Sn2SSe3 (C2/m)

The starting structure is that of SnSe2 (P-3m1), with 1/4 of the Se replaced by S in one ordered arrangement.

The geometry is from PBE+D3(BJ) (VASP, 450 eV cutoff) under symmetry constraints. Single-point runs followed with the hybrid HSE06@PBE (GPAW) and r2SCAN+rVV10 (VASP). Values from the machine-learned potential SevenNet-0+D3(BJ) follow a separate relaxation.

Computing times, on virtual CPUs of a shared server
Method | k-points | One run
PBE+D3(BJ) (VASP) | 7×4×7 | not given
r2SCAN+rVV10 (VASP) | 7×4×7 | not given
HSE06@PBE (GPAW) | 4×2×4 | 17 min on 4 CPUs
SevenNet-0+D3(BJ) | n/a | under 1 s on 1 CPU
One run is the wall time to compute the 12-atom cell from scratch, at fixed geometry with those k-points, plus any analysis of its bands, orbitals and charges, which differs between methods.

The HSE06@PBE k-mesh misses a band edge, which was reached by a step of 0.20 eV along the PBE+D3(BJ) bands. The formation energy's elemental references include the S8 molecule.

The crystal is monoclinic, C2/m (No. 12), with a = 24.749 Å, b = 3.801 Å, c = 6.572 Å, β = 105.3°. Its sites are S 4i (0.1895, 0, 0.522); Se 4i (0.0674, 0, 0.733), 4i (0.6830, 0, 0.017), 4i (0.5673, 0, 0.234); Sn 4i (0.2504, 0, 0.254), 2d (0, 1/2, 1/2), 2a (0, 0, 0).

Property | Method and value
Band gap (eV) | PBE+D3(BJ) gives 0.52, HSE06@PBE gives 1.14, r2SCAN+rVV10 gives 0.77
Formation energy (eV/atom) | PBE+D3(BJ) gives −0.403, SevenNet-0+D3(BJ) gives −0.446
Volume per atom (Å³) | PBE+D3(BJ) gives 24.85, SevenNet-0+D3(BJ) gives 24.23
Bulk modulus (GPa) | SevenNet-0+D3(BJ) gives 37

In PBE+D3(BJ) the gap is indirect; the valence edge is mainly Se p; the conduction edge is mainly Sn s and Se p.

At 0 K, SevenNet-0+D3(BJ) finds no imaginary vibration in a supercell of 48 atoms.